Relaxed structures: MnCoNi2

A uniaxial stress strained MnCoNi2 along [100]. Positive strain is tensile. Indices refer to the conventional cell of the ordered crystal (Pmmm). On the tetragonal axes of the simpler crystal in which Mn and Co aren't told apart, [100] is of the type <100>. The atoms and the rest of the lattice relaxed, so that the only stress is the imposed one.

MnCoNi2 (Pmmm), -1.2% uniaxial strain along [100], spin-polarized, relaxed in PBEsol (VASP):
{"group": "Pmmm", "cell": {"a": 2.432, "b": 3.529, "c": 4.934}, "sites": [["Co", "1a", 0, 0, 0], ["Mn", "1c", 0, 0, 0.5], ["Ni", "2t", 0.5, 0.5, 0.2448]]}

MnCoNi2 (Pmmm), -2.4% uniaxial strain along [100], spin-polarized, relaxed in PBEsol (VASP):
{"group": "Pmmm", "cell": {"a": 2.402, "b": 3.552, "c": 4.929}, "sites": [["Co", "1a", 0, 0, 0], ["Mn", "1c", 0, 0, 0.5], ["Ni", "2t", 0.5, 0.5, 0.2449]]}

MnCoNi2 (Pmmm), -3.6% uniaxial strain along [100], spin-polarized, relaxed in PBEsol (VASP):
{"group": "Pmmm", "cell": {"a": 2.373, "b": 3.574, "c": 4.925}, "sites": [["Co", "1a", 0, 0, 0], ["Mn", "1c", 0, 0, 0.5], ["Ni", "2t", 0.5, 0.5, 0.2451]]}

MnCoNi2 (Pmmm), -3.6% uniaxial strain along [100], other dimensions held, spin-polarized, relaxed in PBEsol (VASP):
{"group": "Pmmm", "cell": {"a": 2.373, "b": 3.505, "c": 4.939}, "sites": [["Co", "1a", 0, 0, 0], ["Mn", "1c", 0, 0, 0.5], ["Ni", "2t", 0.5, 0.5, 0.2452]]}
